Relaxed structures: MgCdZnTe3

The outermost plane of Te on both faces of a (010) film of MgCdZnTe3 was replaced by S or Se. The film has 24 atoms in its cell. They relaxed, at the in-plane lattice that an earlier step gave it.

A (010) film of MgCdZnTe3, about 9 Å thick (on the ordered crystal's own axes), relaxed in PBEsol:
24
Lattice="13.4268 0 0 -0.0046 6.3462 0 0 0 19.6997" pbc="T T F"
Te 9.079 4.649 6.218
Te 13.303 4.663 6.24
Te 4.46 4.893 6.351
Mg 2.211 3.538 7.138
Cd 6.727 3.508 7.095
Zn 11.189 3.492 7.132
Mg 8.985 6.164 8.521
Zn 4.467 6.199 8.593
Cd 13.39 6.188 8.564
Te 6.651 1.346 8.81
Te 2.322 1.393 8.845
Te 11.169 1.565 8.856
Te 4.453 4.738 10.844
Te 13.362 4.519 10.89
Te 9.033 4.566 10.854
Cd 6.679 3.015 11.135
Zn 11.183 3.026 11.106
Mg 2.274 2.991 11.179
Cd 0.016 0.335 12.605
Zn 4.478 0.319 12.568
Mg 8.927 0.364 12.562
Te 11.176 1.72 13.349
Te 2.368 1.476 13.482
Te 6.591 1.49 13.46

A (010) film of MgCdZnTe3, about 9 Å thick (on the ordered crystal's own axes), with S for the outermost Te, relaxed in PBEsol:
24
Lattice="13.4268 0 0 -0.0046 6.3462 0 0 0 20.2669" pbc="T T F"
S 9.125 4.579 7.04
S 13.275 4.537 7.054
S 4.453 4.673 7.091
Cd 6.769 3.682 7.509
Mg 2.171 3.75 7.515
Zn 11.196 3.667 7.557
Zn 4.465 6.154 8.827
Mg 9.02 6.101 8.896
Cd 13.351 6.181 8.947
Te 6.663 1.312 8.967
Te 2.312 1.379 8.96
Te 11.153 1.582 9.124
Te 4.437 4.755 11.143
Cd 6.64 3.008 11.32
Te 13.374 4.485 11.299
Te 9.024 4.552 11.306
Mg 2.309 2.928 11.371
Zn 11.181 2.981 11.44
Zn 4.485 0.494 12.71
Cd 0.058 0.509 12.758
Mg 8.887 0.577 12.751
S 2.414 1.406 13.227
S 6.564 1.363 13.213
S 11.169 1.5 13.176

A (010) film of MgCdZnTe3, about 9 Å thick (on the ordered crystal's own axes), with Se for the outermost Te, relaxed in PBEsol:
24
Lattice="13.4268 0 0 -0.0046 6.3462 0 0 0 20.2669" pbc="T T F"
Se 9.11 4.619 6.819
Se 13.281 4.598 6.83
Se 4.457 4.765 6.889
Cd 6.756 3.617 7.454
Zn 11.193 3.592 7.511
Mg 2.184 3.671 7.474
Zn 4.466 6.17 8.844
Mg 9.005 6.117 8.864
Cd 13.367 6.176 8.915
Te 6.659 1.321 9.015
Te 2.316 1.382 9.023
Te 11.158 1.569 9.14
Te 4.442 4.742 11.127
Te 9.028 4.555 11.244
Te 13.37 4.494 11.252
Mg 2.294 2.943 11.403
Cd 6.656 3.003 11.352
Zn 11.182 2.997 11.423
Cd 0.045 0.444 12.813
Zn 4.482 0.419 12.756
Mg 8.9 0.498 12.793
Se 2.399 1.446 13.448
Se 6.57 1.425 13.437
Se 11.173 1.592 13.378
